Relaxed structures: Hf2ZrC2N

Biaxial strain was applied to Hf2ZrC2N in the (0001) plane. Positive strain is tensile. The atoms and the rest of the lattice relaxed, so that the only stress is the imposed one.

Hf2ZrC2N (P3m1), -1.2% biaxial strain in the (0001) plane, relaxed in PBE (VASP):
{"group": "P3m1", "cell": {"a": 3.238, "c": 8.075}, "sites": [["C", "1b", "1/3", "2/3", 0.8325], ["C", "1c", "2/3", "1/3", 0.1717], ["Hf", "1a", 0, 0, 0.0005], ["Hf", "1b", "1/3", "2/3", 0.3288], ["N", "1a", 0, 0, 0.4957], ["Zr", "1c", "2/3", "1/3", 0.6708]]}

Hf2ZrC2N (P3m1), +1.2% biaxial strain in the (0001) plane, relaxed in PBE (VASP):
{"group": "P3m1", "cell": {"a": 3.317, "c": 7.977}, "sites": [["C", "1b", "1/3", "2/3", 0.832], ["C", "1c", "2/3", "1/3", 0.1721], ["Hf", "1a", 0, 0, 0.0005], ["Hf", "1b", "1/3", "2/3", 0.3288], ["N", "1a", 0, 0, 0.4958], ["Zr", "1c", "2/3", "1/3", 0.6707]]}

Hf2ZrC2N (P3m1), +2.4% biaxial strain in the (0001) plane, relaxed in PBE (VASP):
{"group": "P3m1", "cell": {"a": 3.356, "c": 7.929}, "sites": [["C", "1b", "1/3", "2/3", 0.8318], ["C", "1c", "2/3", "1/3", 0.1723], ["Hf", "1a", 0, 0, 0.0005], ["Hf", "1b", "1/3", "2/3", 0.3288], ["N", "1a", 0, 0, 0.4959], ["Zr", "1c", "2/3", "1/3", 0.6707]]}

Hf2ZrC2N (P3m1), +2.4% biaxial strain in the (0001) plane, other dimensions held, relaxed in PBE (VASP):
{"group": "P3m1", "cell": {"a": 3.356, "c": 8.025}, "sites": [["C", "1b", "1/3", "2/3", 0.832], ["C", "1c", "2/3", "1/3", 0.1723], ["Hf", "1a", 0, 0, 0.0005], ["Hf", "1b", "1/3", "2/3", 0.3284], ["N", "1a", 0, 0, 0.4957], ["Zr", "1c", "2/3", "1/3", 0.6712]]}
